PbCd5Te5S (R3)

PbCd5Te5S was built from PbCd5Se6 (R3; itself made from CdSe by substitution) by replacing Se by S, then replacing 83.3% of the S by Te in an ordered pattern.

The geometry is from PBEsol (our DFT code, 420 eV cutoff) under symmetry constraints. Single-point runs followed with the hybrid HSE06 (VASP). Values from the machine-learned potential PET-OMAD-S follow a separate relaxation.

Computing times, on virtual CPUs of a shared AMD EPYC server
Method | k-points | One run
PBEsol (our DFT code) | 4×4×4 | 50 s on 1 CPU
r2SCAN (our DFT code) | 4×4×4 | 70 s on 1 CPU
PBE0 (VASP) | 2×2×2 | not given
HSE06 (VASP) | 2×2×2 | not given
PET-OMAD-S | n/a | under 1 s on 1 CPU
One run is the wall time to compute the 12-atom cell from scratch, at fixed geometry with those k-points, plus any analysis of its bands, orbitals and charges, which differs between methods.

Spin-orbit coupling is left out of the properties listed below, though the crystal holds Pb and Te. The formation energy's elemental references include the S8 molecule.

The crystal is trigonal, R3 (No. 146, hexagonal axes), with a = 8.040 Å, c = 21.597 Å. Its sites are Te 9b (0.2835, 0.3317, 0.0409), 3a (0, 0, 0.8573), 3a (0, 0, 0.5504); S 3a (0, 0, 0.2050); Cd 9b (0.2974, 0.3173, 0.1706), 3a (0, 0, 0.3214), 3a (0, 0, 0.9861); Pb 3a (0, 0, 0.6936).

At 0 K, PBEsol finds no imaginary vibration at the zone centre. Its PBEsol energy of mixing from PbCd5S6 and PbCd5Te6 in the R3 structure is +17 meV/atom.

Property | Method and value
Band gap (eV) | PBEsol gives 0.13, HSE06 gives 0.84
Formation energy (eV/atom) | PBEsol gives −0.340, PET-OMAD-S gives −0.341
Volume per atom (Å³) | PBEsol gives 33.58, PET-OMAD-S gives 33.72
Bulk modulus (GPa) | PBEsol gives 37, PET-OMAD-S gives 36

PBE0 typically makes a semiconductor's gap 0.5 eV too wide. The hybrid PBE0 in the program VASP disagrees on the band gap, giving 1.42 eV. r2SCAN in our DFT code disagrees on the formation energy, giving −0.521 eV/atom.